SrAu2GeO4 (I222)

SrAu2GeO4 was built from SrAu2GeS4 (I222) by replacing S by O.

How was it computed?
Structure relaxed by PBEsol in the program VASP. Also run on that structure: G0W0@r2SCAN (VASP). Relaxed separately: the machine-learned potential SevenNet-l3i5.

Computing times, on virtual CPUs of a shared Intel Xeon server
Method | k-points | One run
PBEsol (VASP) | 5×5×5 | 85 s on 1 CPU
r2SCAN (VASP) | 5×5×5 | 2.9 min on 1 CPU
revPBE0 (VASP) | 3×3×3 | 2 min on 8 CPUs
HSE06 (VASP) | 3×3×3 | 2.6 min on 8 CPUs
G0W0@r2SCAN (VASP) | 3×3×3 | 22 min on 16 CPUs
evGW0@r2SCAN (VASP) | 3×3×3 | 22 min on 16 CPUs
SevenNet-l3i5 | n/a | under 1 s on 1 CPU
One run is the wall time to compute the 8-atom cell from scratch, at fixed geometry with those k-points, plus any analysis of its bands, orbitals and charges, which differs between methods.

A machine-learned potential finds that this structure, once disturbed, distorts and gains at least 13 meV per atom. The G0W0@r2SCAN k-mesh misses a band edge, which was reached by a step of 0.32 eV along the PBEsol bands. Optical values are for the mean permittivity over polarisations, from direct transitions, broadened by 0.1 eV or more, and lack excitons, local fields and phonons. They have a k-mesh of their own (8×8×8), which can leave them a few per cent off. For G0W0@r2SCAN they come from the transitions of PBEsol, all moved by the difference between the direct gaps, which can jump by a few tenths of an eV where that gap changes its k-point or its bands. The onset of absorption is not the band gap. In tests on known crystals, it was typically 23% too low in PBEsol and 8% too low in r2SCAN.

Where are the atoms?
data_SrAu2GeO4
_symmetry_space_group_name_H-M 'I222'
_symmetry_Int_Tables_number 23
_cell_length_a 5.673
_cell_length_b 6.626
_cell_length_c 6.809
_cell_angle_alpha 90
_cell_angle_beta 90
_cell_angle_gamma 90
loop_
_atom_site_label
_atom_site_fract_x
_atom_site_fract_y
_atom_site_fract_z
O1 0.1783 0.3234 0.1351
Ge1 0 0.5 0
Sr1 0 0 0
Au1 0 0.2049 0.5

What is known of its stability?
At 0 K, SevenNet-l3i5 finds it unstable against strain.

What does the calculation predict?
Property | Method and value
Band gap (eV) | PBEsol gives 0.17, G0W0@r2SCAN gives 1.46
Formation energy (eV/atom) | PBEsol gives −1.290, SevenNet-l3i5 gives −1.230
Volume per atom (Å³) | PBEsol gives 16.00, SevenNet-l3i5 gives 17.60
Onset of strong absorption (10 per μm), in eV | PBEsol gives 2.17, G0W0@r2SCAN gives 3.34

In GPAW, PBEsol gives a band gap of 0.06 eV. The self-consistent evGW0@r2SCAN in the program VASP gives a band gap of 1.59 eV. revPBE0 typically makes a semiconductor's gap 0.6 eV too wide. The hybrid revPBE0 in the program VASP disagrees on the band gap, giving 1.88 eV.